Relaxed structures: Ge4Si

Biaxial strain was applied to Ge4Si in the (010) plane. Positive strain is tensile. Indices refer to the conventional cell of the ordered crystal (Imma). On the cubic axes of the simpler crystal in which Si and Ge aren't told apart, (010) is of the type {110}. The atoms and the rest of the lattice relaxed, so that the only stress is the imposed one.

Ge4Si (Imma), relaxed in PBEsol (GPAW):
{"group": "Imma", "cell": {"a": 3.983, "b": 3.987, "c": 28.144}, "sites": [["Ge", "4e", 0, 0.25, 0.1779], ["Ge", "4e", 0, 0.25, 0.373], ["Ge", "4e", 0, 0.25, 0.5762], ["Ge", "4e", 0, 0.25, 0.9746], ["Si", "4e", 0, 0.25, 0.7733]]}

Ge4Si (Imma), -0.75% biaxial strain in the (010) plane, relaxed in PBEsol (GPAW):
{"group": "Imma", "cell": {"a": 3.953, "b": 4.002, "c": 27.933}, "sites": [["Ge", "4e", 0, 0.25, 0.1781], ["Ge", "4e", 0, 0.25, 0.3732], ["Ge", "4e", 0, 0.25, 0.5764], ["Ge", "4e", 0, 0.25, 0.9748], ["Si", "4e", 0, 0.25, 0.7734]]}

Ge4Si (Imma), -1.5% biaxial strain in the (010) plane, relaxed in PBEsol (GPAW):
{"group": "Imma", "cell": {"a": 3.923, "b": 4.018, "c": 27.722}, "sites": [["Ge", "4e", 0, 0.25, 0.1783], ["Ge", "4e", 0, 0.25, 0.3734], ["Ge", "4e", 0, 0.25, 0.5766], ["Ge", "4e", 0, 0.25, 0.9749], ["Si", "4e", 0, 0.25, 0.7736]]}

Ge4Si (Imma), -2.25% biaxial strain in the (010) plane, relaxed in PBEsol (GPAW):
{"group": "Imma", "cell": {"a": 3.893, "b": 4.036, "c": 27.511}, "sites": [["Ge", "4e", 0, 0.25, 0.1785], ["Ge", "4e", 0, 0.25, 0.3735], ["Ge", "4e", 0, 0.25, 0.5768], ["Ge", "4e", 0, 0.25, 0.9751], ["Si", "4e", 0, 0.25, 0.7737]]}

Ge4Si (Imma), -2.25% biaxial strain in the (010) plane, other dimensions held, relaxed in PBEsol (GPAW):
{"group": "Imma", "cell": {"a": 3.893, "b": 3.987, "c": 27.511}, "sites": [["Ge", "4e", 0, 0.25, 0.1783], ["Ge", "4e", 0, 0.25, 0.3734], ["Ge", "4e", 0, 0.25, 0.5766], ["Ge", "4e", 0, 0.25, 0.975], ["Si", "4e", 0, 0.25, 0.7736]]}
